Crystal record: Rb2KPdCl6 (I4/m)

Rb2KPdCl6 was modelled from Rb2KPdF6 (I4/m) by replacing F by Cl.

How was it computed?
The geometry is from r2SCAN (500 eV cutoff) under symmetry constraints. Values from the hybrid HSE06 and PBEsol follow a separate relaxation.

Computing times, on virtual CPUs of a shared AMD EPYC server
Method | k-points | One run
r2SCAN | 7×7×7 | 1.7 min on 1 CPU
PBEsol | 7×7×7 | 54 s on 1 CPU
r2SCAN (second run) | 7×7×7 | 46 s on 1 CPU
HSE06 | 7×7×7 | 48 s on 12 CPUs
PBEsol+DMFT (w2dynamics) | 6×6×6 | not given
One run is the wall time to compute the 10-atom cell from scratch, at fixed geometry with those k-points, plus any analysis of its bands, orbitals and charges, which differs between methods. DMFT's k-points and times are for primitive cells, which can have fewer atoms, and one run covers its bands and all the iterations of its loop.

HSE06 tends to make a metal's bands too wide and its moments too large, so a GGA is often nearer to measurement. The density of states is a broadened average over interpolated bands, and can be 20% or more from the value at the Fermi level itself.

What does the calculation predict?
Property | Method and value
Formation energy (eV/atom) | r2SCAN gives −1.583, HSE06 gives −1.425, PBEsol gives −1.396
Volume per atom (Å³) | r2SCAN gives 29.68, HSE06 gives 30.33, PBEsol gives 28.85
Bulk modulus (GPa) | PBEsol gives 20
Density of states within 0.4 eV of E_F (states/eV per atom) | r2SCAN gives 0.29, HSE06 gives 0.27, PBEsol gives 0.31
Shear modulus (GPa) | PBEsol gives 6
Debye temperature from elasticity (K) | PBEsol gives 153

It has no band gap in r2SCAN, and the states at the Fermi level are mainly Cl p and Pd d. It has none in HSE06 either. Dynamical mean-field theory (PBEsol+DMFT in w2dynamics; U = 5.2 eV and J = 0.7 eV on Pd d; a static U of 4 eV on Cl p) describes the paramagnet at 600 K. Such results depend on U and J, and a gap is typically 0.6 eV off. The paramagnet is an insulator, whose states are 38% Pd d just below the gap and 48% just above. It has a gap of about 0.6 eV and no large unscreened d moment.

What is known of its stability?
At 0 K, r2SCAN finds no imaginary vibration at the zone centre, though the machine-learned potential PET-MAD-S 1.6 finds it unstable, with imaginary vibration in a supercell of 80 atoms (down to 33i cm⁻¹).

Where are the atoms?
The crystal is tetragonal (I4/m). Its primitive cell in POSCAR format:
Rb2KPdCl6
1.0
-3.6316 3.6316 5.6257
3.6316 -3.6316 5.6257
3.6316 3.6316 -5.6257
Cl K Rb Pd
6 1 2 1
Direct
0.2677 0.2677 0
0.7323 0.7323 0
0.3537 0.2134 0.5671
0.6463 0.7866 0.4329
0.2134 0.6463 0.8597
0.7866 0.3537 0.1403
0 0 0
0.75 0.25 0.5
0.25 0.75 0.5
0.5 0.5 0